Crystal record: IrAgSi2 (Pmn21)

The starting structure is that of PtSi (Pnma), with Pt replaced by equal parts of Ir and Ag in one ordered arrangement.

Method
PBEsol: plane-wave DFT, gave the structure
PET-OMAD-S: machine-learned potential, relaxed for itself
r2SCAN: meta-GGA DFT, relaxed for itself

Computing times, on virtual CPUs of a shared Intel Xeon (Granite Rapids) server
Method | k-points | One run
PBEsol | 10×7×6 | 2.5 min on 1 CPU
r2SCAN | 10×7×6 | 2.6 min on 1 CPU
PET-OMAD-S | n/a | under 1 s on 1 CPU
One run is the wall time to compute the 8-atom cell from scratch, at fixed geometry with those k-points, plus any analysis of its bands, orbitals and charges, which differs between methods.

The density of states is a broadened average over interpolated bands, and can be 20% or more from the value at the Fermi level itself.

Structure
The crystal is orthorhombic (Pmn21). Its primitive cell in POSCAR format:
IrAgSi2
1.0
3.568 0 0
0 5.5844 0
0 0 6.0678
Si Ag Ir
4 2 2
Direct
0.5 0.0579 0.9225
0 0.4119 0.0838
0.5 0.5881 0.5838
0 0.9421 0.4225
0 0.2633 0.6861
0.5 0.7367 0.1861
0.5 0.2523 0.3076
0 0.7477 0.8076

Stability
At 0 K, PET-OMAD-S finds it unstable, with imaginary vibration in a supercell of 64 atoms (down to 60i cm⁻¹).

Properties
Method | Formation energy (eV/atom) | Volume per atom (Å³) | Bulk modulus (GPa) | Density of states at E_F (states/eV per atom)
PBEsol | −0.190 | 15.11 | n/a | 0.34
PET-OMAD-S | −0.195 | 15.09 | 168 | n/a
r2SCAN | −0.098 | 15.35 | n/a | 0.33

It has no band gap in PBEsol.